Relaxed structures: Rb2AgBiBr6

A uniaxial stress strained Rb2AgBiBr6 along [111]. Positive strain is tensile. The atoms and the rest of the lattice relaxed, so that the only stress is the imposed one.

Rb2AgBiBr6 (Fm-3m), unstable to distortion according to a learned potential, relaxed in r2SCAN (VASP):
{"group": "Fm-3m", "cell": {"a": 11.278}, "sites": [["Ag", "4b", 0, 0, 0.5], ["Bi", "4a", 0, 0, 0], ["Br", "24e", 0, 0, 0.2524], ["Rb", "8c", 0.25, 0.25, 0.25]]}

Rb2AgBiBr6 (Fm-3m), unstable to distortion according to a learned potential, relaxed in PBEsol (GPAW):
{"group": "Fm-3m", "cell": {"a": 11.153}, "sites": [["Ag", "4b", 0, 0, 0.5], ["Bi", "4a", 0, 0, 0], ["Br", "24e", 0, 0, 0.2541], ["Rb", "8c", 0.25, 0.25, 0.25]]}

Rb2AgBiBr6 (Fm-3m), -2% uniaxial strain along [111], relaxed in r2SCAN (VASP):
{"group": "R-3m", "cell": {"a": 8.037, "c": 19.145}, "sites": [["Ag", "3b", 0, 0, 0.5], ["Bi", "3a", 0, 0, 0], ["Br", "18h", 0.0026, 0.5013, 0.2488], ["Rb", "6c", 0, 0, 0.2514]]}

Rb2AgBiBr6 (Fm-3m), -2% uniaxial strain along [111], relaxed in PBEsol (GPAW):
{"group": "R-3m", "cell": {"a": 7.95, "c": 18.931}, "sites": [["Ag", "3b", 0, 0, 0.5], ["Bi", "3a", 0, 0, 0], ["Br", "18h", 0.0048, 0.5024, 0.2482], ["Rb", "6c", 0, 0, 0.2515]]}

Rb2AgBiBr6 (Fm-3m), -1% uniaxial strain along [111], relaxed in r2SCAN (VASP):
{"group": "R-3m", "cell": {"a": 8.006, "c": 19.34}, "sites": [["Ag", "3b", 0, 0, 0.5], ["Bi", "3a", 0, 0, 0], ["Br", "18h", 0.003, 0.5015, 0.249], ["Rb", "6c", 0, 0, 0.2507]]}

Rb2AgBiBr6 (Fm-3m), -1% uniaxial strain along [111], relaxed in PBEsol (GPAW):
{"group": "R-3m", "cell": {"a": 7.918, "c": 19.124}, "sites": [["Ag", "3b", 0, 0, 0.5], ["Bi", "3a", 0, 0, 0], ["Br", "18h", 0.0051, 0.5026, 0.2484], ["Rb", "6c", 0, 0, 0.2507]]}

Rb2AgBiBr6 (Fm-3m), +1% uniaxial strain along [111], relaxed in r2SCAN (VASP):
{"group": "R-3m", "cell": {"a": 7.945, "c": 19.731}, "sites": [["Ag", "3b", 0, 0, 0.5], ["Bi", "3a", 0, 0, 0], ["Br", "18h", 0.0035, 0.5017, 0.2494], ["Rb", "6c", 0, 0, 0.2491]]}

Rb2AgBiBr6 (Fm-3m), +1% uniaxial strain along [111], relaxed in PBEsol (GPAW):
{"group": "R-3m", "cell": {"a": 7.855, "c": 19.51}, "sites": [["Ag", "3b", 0, 0, 0.5], ["Bi", "3a", 0, 0, 0], ["Br", "18h", 0.0058, 0.5029, 0.2488], ["Rb", "6c", 0, 0, 0.2494]]}

Rb2AgBiBr6 (Fm-3m), +2% uniaxial strain along [111], relaxed in r2SCAN (VASP):
{"group": "R-3m", "cell": {"a": 7.917, "c": 19.927}, "sites": [["Ag", "3b", 0, 0, 0.5], ["Bi", "3a", 0, 0, 0], ["Br", "18h", 0.0037, 0.5019, 0.2496], ["Rb", "6c", 0, 0, 0.2484]]}

Rb2AgBiBr6 (Fm-3m), +2% uniaxial strain along [111], relaxed in PBEsol (GPAW):
{"group": "R-3m", "cell": {"a": 7.825, "c": 19.704}, "sites": [["Ag", "3b", 0, 0, 0.5], ["Bi", "3a", 0, 0, 0], ["Br", "18h", 0.0061, 0.5031, 0.2491], ["Rb", "6c", 0, 0, 0.249]]}

Rb2AgBiBr6 (Fm-3m), +2% uniaxial strain along [111], other dimensions held, relaxed in r2SCAN (VASP):
{"group": "R-3m", "cell": {"a": 7.975, "c": 19.927}, "sites": [["Ag", "3b", 0, 0, 0.5], ["Bi", "3a", 0, 0, 0], ["Br", "18h", 0.003, 0.5015, 0.2496], ["Rb", "6c", 0, 0, 0.2486]]}

Rb2AgBiBr6 (Fm-3m), +2% uniaxial strain along [111], other dimensions held, relaxed in PBEsol (GPAW):
{"group": "R-3m", "cell": {"a": 7.886, "c": 19.704}, "sites": [["Ag", "3b", 0, 0, 0.5], ["Bi", "3a", 0, 0, 0], ["Br", "18h", 0.0054, 0.5027, 0.2491], ["Rb", "6c", 0, 0, 0.2493]]}
